Relaxed structures: BaMnAs2O8

Films of BaMnAs2O8 with (100) faces were cut to different thicknesses. Each has the bulk's composition, and bare surfaces. Indices refer to the conventional cell of the ordered crystal (C2/m). The in-plane lattice was held at the bulk's, and all atoms relaxed.

BaMnAs2O8 (C2/m), spin-polarized, not the ground state, relaxed in r2SCAN:
{"group": "C2/m", "cell": {"a": 8.115, "b": 5.339, "c": 7.758, "beta": 94.95}, "sites": [["As", "4i", 0.1283, 0.5, 0.3077], ["Ba", "2a", 0, 0, 0], ["Mn", "2c", 0, 0, 0.5], ["O", "4i", 0.185, 0.5, 0.107], ["O", "4i", 0.2294, 0, 0.5215], ["O", "8j", 0.003, 0.2439, 0.3219]]}

The (100) surface of BaMnAs2O8 (C2/m), 4.0 Å film, spin-polarized, not the ground state, relaxed in r2SCAN:
12
Lattice="7.7575 0 0 0 5.3391 0 0 0 16.6997" pbc="T T F"
O 3.979 2.67 6.717
O 0.893 0 7.32
As 2.585 0 7.503
O 5.596 1.347 8.117
O 5.596 3.992 8.117
Ba 0.334 2.67 8.35
Mn 4.212 2.67 8.35
O 2.829 1.347 8.583
O 2.829 3.992 8.583
As 5.84 0 9.197
O 7.532 0 9.38
O 4.446 2.67 9.983

The (100) surface of BaMnAs2O8 (C2/m), 4.0 Å film, spin-polarized, not the ground state, relaxed in PBEsol:
12
Lattice="7.6921 0 0 0 5.3365 0 0 0 16.6997" pbc="T T F"
O 3.842 2.668 6.744
O 0.866 0 7.388
As 2.579 0 7.563
O 5.542 1.348 8.033
O 5.542 3.989 8.033
Ba 0.331 2.668 8.35
Mn 4.177 2.668 8.35
O 2.812 1.348 8.667
O 2.812 3.989 8.667
As 5.775 0 9.137
O 7.488 0 9.312
O 4.512 2.668 9.956

The (100) surface of BaMnAs2O8 (C2/m), 4.0 Å film, spin-polarized, not the ground state, relaxed in r2SCAN+rVV10:
12
Lattice="7.6937 0 0 0 5.3305 0 0 0 16.6997" pbc="T T F"
O 3.889 2.665 6.724
O 0.879 0 7.341
As 2.572 0 7.531
O 5.547 1.341 8.078
O 5.547 3.99 8.078
Ba 0.331 2.665 8.35
Mn 4.178 2.665 8.35
O 2.808 1.341 8.622
O 2.808 3.99 8.622
As 5.783 0 9.169
O 7.476 0 9.359
O 4.466 2.665 9.975

The (100) surface of BaMnAs2O8 (C2/m), 8.1 Å film, spin-polarized, not the ground state, relaxed in r2SCAN:
24
Lattice="7.7575 0 0 0 5.3391 0 0 0 20.7372" pbc="T T F"
O 4.372 2.67 6.567
O 0.86 0 7.116
As 2.524 0 7.258
Mn 4.228 2.67 8.242
O 2.853 1.38 8.269
O 2.853 3.959 8.269
O 5.612 1.354 8.364
O 5.612 3.985 8.364
Ba 0.297 2.67 8.453
As 5.744 0 9.406
O 7.343 0 9.903
O 4.218 2.67 10.175
O 4.541 0 10.562
O 1.416 2.67 10.834
As 3.015 2.67 11.331
Ba 0.704 0 12.284
O 3.147 1.315 12.373
O 3.147 4.024 12.373
Mn 4.531 0 12.495
O 5.905 1.289 12.468
O 5.905 4.05 12.468
As 6.234 2.67 13.479
O 0.141 2.67 13.621
O 4.386 0 14.171

The (100) surface of BaMnAs2O8 (C2/m), 12.1 Å film, spin-polarized, not the ground state, relaxed in r2SCAN:
36
Lattice="7.7575 0 0 0 5.3391 0 0 0 24.7748" pbc="T T F"
O 4.325 2.67 6.557
O 0.822 0 7.119
As 2.486 0 7.252
Mn 4.19 2.67 8.229
O 2.821 1.378 8.266
O 5.584 1.358 8.348
O 2.821 3.961 8.266
O 5.584 3.981 8.348
Ba 0.277 2.67 8.504
As 5.747 0 9.374
O 7.338 0 9.875
O 4.177 2.67 10.162
O 4.526 0 10.529
O 1.383 2.67 10.895
As 2.995 2.67 11.338
Ba 0.667 0 12.387
Mn 4.546 0 12.387
O 3.166 1.305 12.365
O 5.927 1.305 12.41
O 3.166 4.034 12.365
O 5.927 4.034 12.41
As 6.097 2.67 13.436
O 7.709 2.67 13.88
O 4.567 0 14.246
O 4.915 2.67 14.613
O 1.755 0 14.9
As 3.345 0 15.401
Ba 1.058 2.67 16.271
O 3.509 1.358 16.427
O 3.509 3.981 16.427
O 6.271 1.378 16.509
Mn 4.902 2.67 16.546
O 6.271 3.961 16.509
As 6.606 0 17.523
O 0.513 0 17.655
O 4.767 2.67 18.218

The (100) surface of BaMnAs2O8 (C2/m), 12.1 Å film, spin-polarized, not the ground state, relaxed in PBEsol:
36
Lattice="7.6921 0 0 0 5.3365 0 0 0 24.7748" pbc="T T F"
O 4.262 2.668 6.604
O 0.877 0 7.183
As 2.555 0 7.162
Mn 4.084 2.668 8.173
O 2.827 1.397 8.319
O 2.827 3.94 8.319
O 5.54 1.377 8.366
O 5.54 3.959 8.366
Ba 0.288 2.668 8.551
As 5.69 0 9.382
O 7.279 0 9.916
O 4.197 2.668 10.161
O 4.439 0 10.54
O 1.365 2.668 10.897
As 2.989 2.668 11.333
Ba 0.662 0 12.387
Mn 4.508 0 12.387
O 3.137 1.299 12.382
O 5.878 1.299 12.393
O 3.137 4.038 12.382
O 5.878 4.038 12.393
As 6.027 2.668 13.442
O 7.651 2.668 13.878
O 4.577 0 14.235
O 4.819 2.668 14.614
O 1.737 0 14.859
As 3.325 0 15.393
Ba 1.036 2.668 16.224
O 3.475 1.377 16.409
O 3.475 3.959 16.409
O 6.188 1.397 16.456
O 6.188 3.94 16.456
Mn 4.932 2.668 16.602
O 0.447 0 17.592
As 6.461 0 17.613
O 4.754 2.668 18.171

The (100) surface of BaMnAs2O8 (C2/m), 12.1 Å film, spin-polarized, not the ground state, relaxed in r2SCAN+rVV10:
36
Lattice="7.6937 0 0 0 5.3305 0 0 0 24.7748" pbc="T T F"
O 4.198 2.665 6.594
O 0.76 0 7.162
As 2.422 0 7.317
O 2.747 1.372 8.344
Mn 4.109 2.665 8.27
O 2.747 3.958 8.344
O 5.501 1.354 8.354
O 5.501 3.976 8.354
Ba 0.234 2.665 8.551
As 5.667 0 9.383
O 7.257 0 9.885
O 4.148 2.665 10.2
O 4.441 0 10.533
O 1.348 2.665 10.929
As 2.96 2.665 11.37
Ba 0.662 0 12.387
Mn 4.509 0 12.387
O 3.133 1.304 12.4
O 5.885 1.304 12.375
O 3.133 4.027 12.4
O 5.885 4.027 12.375
As 6.058 2.665 13.405
O 7.669 2.665 13.846
O 4.577 0 14.242
O 4.869 2.665 14.575
O 1.76 0 14.89
As 3.35 0 15.392
Ba 1.09 2.665 16.224
O 3.517 1.354 16.421
O 6.27 1.372 16.43
O 3.517 3.976 16.421
O 6.27 3.958 16.43
Mn 4.908 2.665 16.505
As 6.595 0 17.457
O 0.564 0 17.612
O 4.819 2.665 18.181
